Relaxed structures: CaSi

A uniaxial stress strained CaSi along [100]. Positive strain is tensile. The atoms and the rest of the lattice relaxed, so that the only stress is the imposed one.

CaSi (Cmcm), relaxed in PBEsol+D3 (GPAW):
{"group": "Cmcm", "cell": {"a": 4.452, "b": 10.577, "c": 3.847}, "sites": [["Ca", "4c", 0, 0.1399, 0.75], ["Si", "4c", 0, 0.4304, 0.75]]}

CaSi (Cmcm), relaxed in BEEF-vdW (VASP):
{"group": "Cmcm", "cell": {"a": 4.554, "b": 10.733, "c": 3.9}, "sites": [["Ca", "4c", 0, 0.1383, 0.75], ["Si", "4c", 0, 0.4307, 0.75]]}

CaSi (Cmcm), relaxed in TPSS (VASP):
{"group": "Cmcm", "cell": {"a": 4.526, "b": 10.756, "c": 3.895}, "sites": [["Ca", "4c", 0, 0.1388, 0.75], ["Si", "4c", 0, 0.4309, 0.75]]}

CaSi (Cmcm), relaxed in HSE06 (our DFT code):
{"group": "Cmcm", "cell": {"a": 4.562, "b": 10.698, "c": 3.891}, "sites": [["Ca", "4c", 0, 0.1384, 0.75], ["Si", "4c", 0, 0.4311, 0.75]]}

CaSi (Cmcm), -1% uniaxial strain along [100], relaxed in r2SCAN (our DFT code):
{"group": "Cmcm", "cell": {"a": 4.5, "b": 10.718, "c": 3.911}, "sites": [["Ca", "4c", 0, 0.1384, 0.75], ["Si", "4c", 0, 0.4316, 0.75]]}

CaSi (Cmcm), -1% uniaxial strain along [100], relaxed in PBEsol (our DFT code):
{"group": "Cmcm", "cell": {"a": 4.429, "b": 10.685, "c": 3.871}, "sites": [["Ca", "4c", 0, 0.1397, 0.75], ["Si", "4c", 0, 0.4311, 0.75]]}

CaSi (Cmcm), -1% uniaxial strain along [100], relaxed in PBEsol+D3 (GPAW):
{"group": "Cmcm", "cell": {"a": 4.408, "b": 10.604, "c": 3.855}, "sites": [["Ca", "4c", 0, 0.1402, 0.75], ["Si", "4c", 0, 0.4307, 0.75]]}

CaSi (Cmcm), -1% uniaxial strain along [100], relaxed in TPSS (VASP):
{"group": "Cmcm", "cell": {"a": 4.481, "b": 10.785, "c": 3.902}, "sites": [["Ca", "4c", 0, 0.1391, 0.75], ["Si", "4c", 0, 0.4312, 0.75]]}

CaSi (Cmcm), -1% uniaxial strain along [100], relaxed in HSE06 (our DFT code):
{"group": "Cmcm", "cell": {"a": 4.516, "b": 10.723, "c": 3.898}, "sites": [["Ca", "4c", 0, 0.1385, 0.75], ["Si", "4c", 0, 0.4314, 0.75]]}

CaSi (Cmcm), -1% uniaxial strain along [100], relaxed in LDA (SIESTA):
{"group": "Cmcm", "cell": {"a": 4.377, "b": 10.553, "c": 3.836}, "sites": [["Ca", "4c", 0, 0.14, 0.75], ["Si", "4c", 0, 0.4302, 0.75]]}

CaSi (Cmcm), -2% uniaxial strain along [100], relaxed in r2SCAN (our DFT code):
{"group": "Cmcm", "cell": {"a": 4.454, "b": 10.746, "c": 3.918}, "sites": [["Ca", "4c", 0, 0.1386, 0.75], ["Si", "4c", 0, 0.4319, 0.75]]}

CaSi (Cmcm), -2% uniaxial strain along [100], relaxed in PBEsol (our DFT code):
{"group": "Cmcm", "cell": {"a": 4.385, "b": 10.717, "c": 3.879}, "sites": [["Ca", "4c", 0, 0.14, 0.75], ["Si", "4c", 0, 0.4314, 0.75]]}

CaSi (Cmcm), -2% uniaxial strain along [100], relaxed in PBEsol+D3 (GPAW):
{"group": "Cmcm", "cell": {"a": 4.363, "b": 10.631, "c": 3.863}, "sites": [["Ca", "4c", 0, 0.1405, 0.75], ["Si", "4c", 0, 0.431, 0.75]]}

CaSi (Cmcm), -2% uniaxial strain along [100], relaxed in TPSS (VASP):
{"group": "Cmcm", "cell": {"a": 4.435, "b": 10.815, "c": 3.91}, "sites": [["Ca", "4c", 0, 0.1393, 0.75], ["Si", "4c", 0, 0.4315, 0.75]]}

CaSi (Cmcm), -2% uniaxial strain along [100], relaxed in HSE06 (our DFT code):
{"group": "Cmcm", "cell": {"a": 4.471, "b": 10.749, "c": 3.907}, "sites": [["Ca", "4c", 0, 0.1386, 0.75], ["Si", "4c", 0, 0.4317, 0.75]]}

CaSi (Cmcm), -2% uniaxial strain along [100], relaxed in LDA (SIESTA):
{"group": "Cmcm", "cell": {"a": 4.333, "b": 10.583, "c": 3.843}, "sites": [["Ca", "4c", 0, 0.1404, 0.75], ["Si", "4c", 0, 0.4305, 0.75]]}

CaSi (Cmcm), -3% uniaxial strain along [100], relaxed in r2SCAN (our DFT code):
{"group": "Cmcm", "cell": {"a": 4.409, "b": 10.777, "c": 3.926}, "sites": [["Ca", "4c", 0, 0.1388, 0.75], ["Si", "4c", 0, 0.4323, 0.75]]}

CaSi (Cmcm), -3% uniaxial strain along [100], relaxed in PBEsol (our DFT code):
{"group": "Cmcm", "cell": {"a": 4.34, "b": 10.749, "c": 3.887}, "sites": [["Ca", "4c", 0, 0.1403, 0.75], ["Si", "4c", 0, 0.4318, 0.75]]}

CaSi (Cmcm), -3% uniaxial strain along [100], relaxed in PBEsol+D3 (GPAW):
{"group": "Cmcm", "cell": {"a": 4.319, "b": 10.659, "c": 3.872}, "sites": [["Ca", "4c", 0, 0.1409, 0.75], ["Si", "4c", 0, 0.4313, 0.75]]}

CaSi (Cmcm), -3% uniaxial strain along [100], relaxed in BEEF-vdW (VASP):
{"group": "Cmcm", "cell": {"a": 4.417, "b": 10.822, "c": 3.923}, "sites": [["Ca", "4c", 0, 0.1389, 0.75], ["Si", "4c", 0, 0.4316, 0.75]]}

CaSi (Cmcm), -3% uniaxial strain along [100], relaxed in TPSS (VASP):
{"group": "Cmcm", "cell": {"a": 4.39, "b": 10.846, "c": 3.919}, "sites": [["Ca", "4c", 0, 0.1396, 0.75], ["Si", "4c", 0, 0.4319, 0.75]]}

CaSi (Cmcm), -3% uniaxial strain along [100], relaxed in HSE06 (our DFT code):
{"group": "Cmcm", "cell": {"a": 4.425, "b": 10.775, "c": 3.917}, "sites": [["Ca", "4c", 0, 0.1388, 0.75], ["Si", "4c", 0, 0.432, 0.75]]}

CaSi (Cmcm), -3% uniaxial strain along [100], relaxed in LDA (SIESTA):
{"group": "Cmcm", "cell": {"a": 4.289, "b": 10.613, "c": 3.852}, "sites": [["Ca", "4c", 0, 0.1408, 0.75], ["Si", "4c", 0, 0.4309, 0.75]]}

CaSi (Cmcm), -3% uniaxial strain along [100], other dimensions held, relaxed in r2SCAN (our DFT code):
{"group": "Cmcm", "cell": {"a": 4.409, "b": 10.69, "c": 3.903}, "sites": [["Ca", "4c", 0, 0.1391, 0.75], ["Si", "4c", 0, 0.4319, 0.75]]}

CaSi (Cmcm), -3% uniaxial strain along [100], other dimensions held, relaxed in PBEsol (our DFT code):
{"group": "Cmcm", "cell": {"a": 4.34, "b": 10.654, "c": 3.863}, "sites": [["Ca", "4c", 0, 0.1406, 0.75], ["Si", "4c", 0, 0.4313, 0.75]]}

CaSi (Cmcm), -3% uniaxial strain along [100], other dimensions held, relaxed in PBEsol+D3 (GPAW):
{"group": "Cmcm", "cell": {"a": 4.319, "b": 10.577, "c": 3.847}, "sites": [["Ca", "4c", 0, 0.1411, 0.75], ["Si", "4c", 0, 0.4309, 0.75]]}

CaSi (Cmcm), -3% uniaxial strain along [100], other dimensions held, relaxed in TPSS (VASP):
{"group": "Cmcm", "cell": {"a": 4.39, "b": 10.756, "c": 3.895}, "sites": [["Ca", "4c", 0, 0.1398, 0.75], ["Si", "4c", 0, 0.4314, 0.75]]}

CaSi (Cmcm), -3% uniaxial strain along [100], other dimensions held, relaxed in HSE06 (our DFT code):
{"group": "Cmcm", "cell": {"a": 4.425, "b": 10.698, "c": 3.891}, "sites": [["Ca", "4c", 0, 0.1391, 0.75], ["Si", "4c", 0, 0.4316, 0.75]]}

CaSi (Cmcm), -3% uniaxial strain along [100], other dimensions held, relaxed in LDA (SIESTA):
{"group": "Cmcm", "cell": {"a": 4.289, "b": 10.526, "c": 3.828}, "sites": [["Ca", "4c", 0, 0.141, 0.75], ["Si", "4c", 0, 0.4305, 0.75]]}
